Relaxed structures: SrCaO2

Films of SrCaO2 with (11-20) faces were cut to different thicknesses. Each has the bulk's composition, and bare surfaces. The in-plane lattice was held at the bulk's, and all atoms relaxed.

The (11-20) surface of SrCaO2 (P-6m2), 3.4 Å film, relaxed in PBEsol (VASP):
8
Lattice="5.9839 0 0 0 5.9103 0 0 0 14.7061" pbc="T T F"
Sr 0 3.448 6.386
Ca 2.992 0.493 6.671
O 1.519 1.97 7.353
O 4.465 1.97 7.353
O 1.519 4.925 7.353
O 4.465 4.925 7.353
Ca 2.992 3.448 8.035
Sr 0 0.493 8.32

The (11-20) surface of SrCaO2 (P-6m2), 5.1 Å film, relaxed in PBEsol (VASP):
12
Lattice="5.9839 0 0 0 5.9103 0 0 0 16.4123" pbc="T T F"
Sr 0 3.261 6.446
Ca 2.992 0.618 6.618
O 1.547 4.936 6.67
O 4.437 4.936 6.67
Sr 0 0.139 8.206
O 1.554 2.003 8.206
O 4.43 2.003 8.206
Ca 2.992 3.814 8.206
O 1.547 4.936 9.742
O 4.437 4.936 9.742
Ca 2.992 0.618 9.794
Sr 0 3.261 9.967

The (11-20) surface of SrCaO2 (P-6m2), 6.8 Å film, relaxed in PBEsol (VASP):
16
Lattice="5.9839 0 0 0 5.9103 0 0 0 18.1185" pbc="T T F"
Sr 0 3.248 6.371
Ca 2.992 0.661 6.662
O 1.531 4.928 6.864
O 4.453 4.928 6.864
O 1.537 1.999 7.87
O 4.446 1.999 7.87
Ca 2.992 3.76 8.119
Sr 0 0.149 8.296
Sr 0 3.104 9.823
Ca 2.992 0.805 10
O 1.537 4.954 10.249
O 4.446 4.954 10.249
O 1.531 1.973 11.254
O 4.453 1.973 11.254
Ca 2.992 3.616 11.456
Sr 0 0.293 11.748

The (11-20) surface of SrCaO2 (P-6m2), 8.5 Å film, relaxed in PBEsol (VASP):
20
Lattice="5.9839 0 0 0 5.9103 0 0 0 19.8246" pbc="T T F"
Sr 0 3.231 6.417
Ca 2.992 0.654 6.674
O 1.542 4.922 6.717
O 4.442 4.922 6.717
O 1.555 1.99 8.097
O 4.429 1.99 8.097
Sr 0 0.079 8.21
Ca 2.992 3.862 8.187
Ca 2.992 0.916 9.912
Sr 0 3.023 9.912
O 1.573 4.947 9.912
O 4.411 4.947 9.912
Sr 0 0.079 11.615
Ca 2.992 3.862 11.638
O 1.555 1.99 11.728
O 4.429 1.99 11.728
O 1.542 4.922 13.107
O 4.442 4.922 13.107
Ca 2.992 0.654 13.15
Sr 0 3.231 13.408
